Computed properties of Fe3Pt3SbAs2 (P-62m)

Fe3Pt3SbAs2 was built from FePtP (P-62m; itself made from MnNiP by substitution) by replacing P by As, then replacing 33.3% of the As by Sb in an ordered pattern.

How was it computed?
Structure relaxed by PBE in the program VASP. Also run on that structure: r2SCAN (VASP).

Computing times, on virtual CPUs of a shared server
Method | k-points | One run
PBE (VASP) | 5×5×11 | 2.7 min on 2 CPUs
r2SCAN (VASP) | 5×5×11 | 2.7 min on 6 CPUs
One run is the wall time to compute the 9-atom cell from scratch, at fixed geometry with those k-points, plus any analysis of its bands, orbitals and charges, which differs between methods.

A machine-learned potential finds that this structure, once disturbed, distorts and gains at least 79 meV per atom. The density of states is a broadened average over interpolated bands, and can be 20% or more from the value at the Fermi level itself. Bulk Fe3Pt3SbAs2 was computed with parallel spins. At its relaxed geometry under PBE, one antiparallel start ends about 70 meV per magnetic atom higher, and no other order was tried.

Where are the atoms?
The crystal is hexagonal (P-62m). Its primitive cell in fractional coordinates:
a, b, c = 7.462, 7.462, 2.932 Å; α, β, γ = 90°, 90°, 120°
Sb 0 0 0
As 0.3333 0.6667 0.5
As 0.6667 0.3333 0.5
Fe 0.6396 0 0
Fe 0 0.6396 0
Fe 0.3604 0.3604 0
Pt 0.3252 0 0.5
Pt 0 0.3252 0.5
Pt 0.6748 0.6748 0.5

What does the calculation predict?
Property | Method and value
Formation energy (eV/atom) | PBE gives 0.063
Spin moment per atom (μB) | PBE gives 0.90, r2SCAN gives 1.01
Volume per atom (Å³) | PBE gives 15.71
Density of states within 0.4 eV of E_F (states/eV per atom) | PBE gives 1.01, r2SCAN gives 0.67

It has no band gap in PBE, and the states at the Fermi level are mainly Fe d and Pt d. LDA in the program GPAW has no result, as it didn't converge within the allowed steps. The machine-learned potential MACE-MPA-0 has no result, as it relaxes the crystal to another structure.

What is known of its stability?
In PBE it is unstable against its elements.